Relaxed structures: SrCuF4

In SrCuF4, one Cu atom in 4 was replaced by Li, Cr or Mn. All runs used one cell of 24 atoms, in which the atoms and the lattice relaxed.

Li substituting for Cu in SrCuF4 (I4/mcm), 1 in 4, spin-polarized, relaxed in r2SCAN:
{"group": "Cmmm", "cell": {"a": 7.855, "b": 10.555, "c": 8.143}, "sites": [["Cu", "2b", 0, 0.5, 0], ["Cu", "2c", 0, 0.5, 0.5], ["Cu", "2d", 0, 0, 0.5], ["F", "8n", 0, 0.1304, 0.1761], ["F", "8n", 0, 0.3786, 0.3341], ["F", "8p", 0.1646, 0.3792, 0], ["F", "8q", 0.1683, 0.1212, 0.5], ["Li", "2a", 0, 0, 0], ["Sr", "8m", 0.25, 0.25, 0.247]]}

Li substituting for Cu in SrCuF4 (I4/mcm), 1 in 4, spin-polarized, relaxed in PBEsol:
{"group": "Cmmm", "cell": {"a": 7.842, "b": 10.498, "c": 8.152}, "sites": [["Cu", "2b", 0, 0.5, 0], ["Cu", "2c", 0, 0.5, 0.5], ["Cu", "2d", 0, 0, 0.5], ["F", "8n", 0, 0.1323, 0.1762], ["F", "8n", 0, 0.3786, 0.3355], ["F", "8p", 0.1659, 0.3782, 0], ["F", "8q", 0.1689, 0.1222, 0.5], ["Li", "2a", 0, 0, 0], ["Sr", "8m", 0.25, 0.25, 0.2467]]}

Cr substituting for Cu in SrCuF4 (I4/mcm), 1 in 4, spin-polarized, relaxed in r2SCAN:
{"group": "Cmmm", "cell": {"a": 7.989, "b": 10.658, "c": 8.04}, "sites": [["Cr", "2a", 0, 0, 0], ["Cu", "2b", 0, 0.5, 0], ["Cu", "2c", 0, 0.5, 0.5], ["Cu", "2d", 0, 0, 0.5], ["F", "8n", 0, 0.1267, 0.1745], ["F", "8n", 0, 0.3766, 0.331], ["F", "8p", 0.1711, 0.3759, 0], ["F", "8q", 0.1702, 0.1237, 0.5], ["Sr", "8m", 0.25, 0.25, 0.2519]]}

Cr substituting for Cu in SrCuF4 (I4/mcm), 1 in 4, spin-polarized, relaxed in PBEsol:
{"group": "Cmmm", "cell": {"a": 7.969, "b": 10.598, "c": 8.027}, "sites": [["Cr", "2a", 0, 0, 0], ["Cu", "2b", 0, 0.5, 0], ["Cu", "2c", 0, 0.5, 0.5], ["Cu", "2d", 0, 0, 0.5], ["F", "8n", 0, 0.1251, 0.1711], ["F", "8n", 0, 0.3748, 0.3297], ["F", "8p", 0.1756, 0.3756, 0], ["F", "8q", 0.1706, 0.1254, 0.5], ["Sr", "8m", 0.25, 0.25, 0.2527]]}

Mn substituting for Cu in SrCuF4 (I4/mcm), 1 in 4, spin-polarized, relaxed in r2SCAN:
{"group": "Amm2", "cell": {"a": 8.093, "b": 10.718, "c": 7.909}, "sites": [["Cu", "2a", 0, 0, 0.2557], ["Cu", "2a", 0, 0, 0.7401], ["Cu", "2b", 0.5, 0, 0.7438], ["F", "4d", 0, 0.1217, 0.082], ["F", "4d", 0, 0.1244, 0.4255], ["F", "4e", 0.5, 0.1186, 0.5624], ["F", "4e", 0.5, 0.1249, 0.9107], ["F", "8f", 0.1693, 0.1219, 0.7456], ["F", "8f", 0.3212, 0.129, 0.2564], ["Mn", "2b", 0.5, 0, 0.3106], ["Sr", "8f", 0.2462, 0.2431, 0.001]]}

Mn substituting for Cu in SrCuF4 (I4/mcm), 1 in 4, spin-polarized, relaxed in PBEsol:
{"group": "Amm2", "cell": {"a": 8.027, "b": 10.62, "c": 7.942}, "sites": [["Cu", "2a", 0, 0, 0.2564], ["Cu", "2a", 0, 0, 0.742], ["Cu", "2b", 0.5, 0, 0.7437], ["F", "4d", 0, 0.1241, 0.083], ["F", "4d", 0, 0.1272, 0.4252], ["F", "4e", 0.5, 0.119, 0.5541], ["F", "4e", 0.5, 0.1277, 0.9154], ["F", "8f", 0.1715, 0.1253, 0.7468], ["F", "8f", 0.3298, 0.1239, 0.2578], ["Mn", "2b", 0.5, 0, 0.3017], ["Sr", "8f", 0.2467, 0.2436, 0.0015]]}
